Relaxed structures: HfTiSi4

One point defect at a time was put into HfTiSi4: Ti vacancy; Hf-on-Ti antisite; Si-on-Hf antisite. The perfect cell has 30 atoms. Its lattice was held, and the atoms relaxed.

A neutral Ti vacancy in HfTiSi4 (Amm2), 30-atom cell, relaxed in PBE (VASP):
29
Lattice="-3.6165 7.2249 0 -7.233 -3.6125 0 3.6165 1.8062 7.0648" pbc="T T T"
Si -3.617 1.806 0.864
Si -7.176 -1.912 0.968
Si -7.29 1.912 0.968
Si -7.305 5.295 0.966
Si -3.545 5.543 0.966
Ti -5.424 -0.007 1.43
Ti -1.82 -0.004 1.433
Ti -5.413 3.616 1.433
Ti -1.809 3.62 1.43
Si -5.426 -1.82 3.394
Si -3.618 0.009 3.444
Si -5.422 1.809 3.447
Si -1.811 1.804 3.447
Si -7.262 3.607 3.357
Si -3.615 3.604 3.444
Si 0 3.612 3.442
Si -1.807 5.433 3.394
Si -3.587 7.23 3.357
Si -5.425 5.419 3.457
Hf -3.637 -1.816 5.558
Hf -3.617 1.806 5.571
Hf 0.008 1.805 5.56
Hf -3.596 5.429 5.558
Hf -0.008 5.42 5.56
Si -1.813 -0.033 6.416
Si -5.42 3.645 6.416
Si -1.832 3.606 6.392
Si 1.832 3.618 6.392
Si -1.808 7.225 6.452

A neutral Hf-on-Ti antisite in HfTiSi4 (Amm2), 30-atom cell, relaxed in PBE (VASP):
30
Lattice="-3.6165 7.2249 0 -7.233 -3.6125 0 3.6165 1.8062 7.0648" pbc="T T T"
Si -7.253 -1.758 0.874
Si -3.585 -1.764 0.867
Si -7.213 1.758 0.874
Si -3.617 1.806 0.905
Si -3.648 5.376 0.867
Hf -9.041 3.612 1.445
Ti -5.413 -0.005 1.466
Ti -1.791 0.011 1.464
Ti -5.442 3.602 1.464
Ti -1.82 3.618 1.466
Si -5.418 -1.781 3.485
Si -3.609 0.002 3.454
Si -0.022 0.002 3.489
Si -5.425 1.799 3.451
Si -1.808 1.813 3.451
Si -7.211 3.611 3.489
Si -3.624 3.611 3.454
Si 0 3.612 3.453
Si -5.425 5.419 3.454
Si -1.815 5.393 3.485
Hf -3.61 -1.799 5.575
Hf -3.617 1.806 5.556
Hf 0.003 1.818 5.571
Hf -3.623 5.411 5.575
Hf -0.003 5.407 5.571
Si -1.805 0.027 6.348
Si -5.428 3.585 6.348
Si -1.808 7.225 6.334
Si -1.803 3.606 6.367
Si 1.803 3.619 6.367

A neutral Si-on-Hf antisite in HfTiSi4 (Amm2), 30-atom cell, relaxed in PBE (VASP):
30
Lattice="-3.6165 7.2249 0 -7.233 -3.6125 0 3.6165 1.8062 7.0648" pbc="T T T"
Si -3.617 5.419 0.803
Si -7.21 -1.792 0.894
Si -7.234 1.822 0.934
Si -3.639 1.792 0.894
Si -7.232 5.403 0.934
Ti -5.425 0 1.493
Ti -1.796 0.012 1.481
Ti -9.063 3.609 1.495
Ti -5.403 3.616 1.495
Ti -1.82 3.6 1.481
Si 0.002 0.044 3.442
Si -3.619 3.569 3.442
Si -5.471 5.432 3.437
Si -1.762 5.406 3.437
Si -5.418 -1.797 3.472
Si -3.622 0.015 3.479
Si -5.431 1.797 3.472
Si -1.808 1.806 3.476
Si -7.233 3.612 3.479
Si 0.005 3.597 3.479
Si -3.617 5.419 5.147
Hf -3.65 -1.821 5.603
Hf -3.598 1.787 5.619
Hf -0.019 1.825 5.619
Hf 0.034 5.433 5.603
Si -5.329 3.729 6.35
Si -1.904 7.108 6.35
Si -1.738 -0.11 6.373
Si 1.808 3.612 6.415
Si -1.879 3.723 6.373
